Crystal record: Mg5Ni (P4/mmm)

The starting structure is a calculated one from the Alexandria database (agm005483479).

VASP relaxed the cell in r2SCAN, with PBE PAW potentials (Mg, Ni), a 450 eV cutoff, Gaussian smearing of 0.1 eV. A copy was also relaxed with PBEsol (VASP) and the machine-learned potential PET-OMat-S.

Computing times, on virtual CPUs of a shared Intel Xeon server
Method | k-points | One run
r2SCAN (VASP) | 12×12×3 | not given
r2SCAN (GPAW) | 12×12×3 | 3.4 min on 8 CPUs
PBEsol (VASP) | 12×12×3 | not given
OFR2 (VASP) | 12×12×3 | not given
TPSS (VASP) | 12×12×3 | not given
PET-OMat-S | n/a | under 1 s on 1 CPU
PBEsol+DMFT (w2dynamics) | 12×12×4 | not given
One run is the wall time to compute the 6-atom cell from scratch, at fixed geometry with those k-points, plus any analysis of its bands, orbitals and charges, which differs between methods. DMFT's k-points and times are for primitive cells, which can have fewer atoms, and one run covers its bands and all the iterations of its loop.

The properties listed below are for a state with no moment on Ni. The density of states is a broadened average over interpolated bands, and can be 20% or more from the value at the Fermi level itself.

The crystal is tetragonal (P4/mmm). Its primitive cell in POSCAR format:
Mg5Ni
1.0
3.1297 0 0
0 3.1297 0
0 0 11.793
Mg Ni
5 1
Direct
0 0 0
0 0 0.3779
0 0 0.6221
0.5 0.5 0.1888
0.5 0.5 0.8112
0.5 0.5 0.5

Property | r2SCAN | PBEsol | PET-OMat-S
Formation energy (eV/atom) | −0.029 | −0.031 | −0.045
Volume per atom (Å³) | 19.25 | 19.31 | 19.59
Bulk modulus (GPa) | n/a | 47 | 43
Density of states at E_F (states/eV per atom) | 0.39 | 0.44 | n/a
Highest phonon at Γ (cm⁻¹) | n/a | 288 | 277

It has no band gap in r2SCAN, and the states at the Fermi level are mainly Ni d. GAM in the program VASP has no result, as its relaxation didn't settle in 14 steps. Dynamical mean-field theory (PBEsol+DMFT in w2dynamics; U = 8.5 eV and J = 0.93 eV on Ni d) describes the paramagnet at 600 K. Such results depend on U and J. The paramagnet is a Fermi liquid. It has a mass enhancement of 1.1 and no large unscreened d moment.

At 0 K, PBEsol finds no imaginary vibration at the zone centre.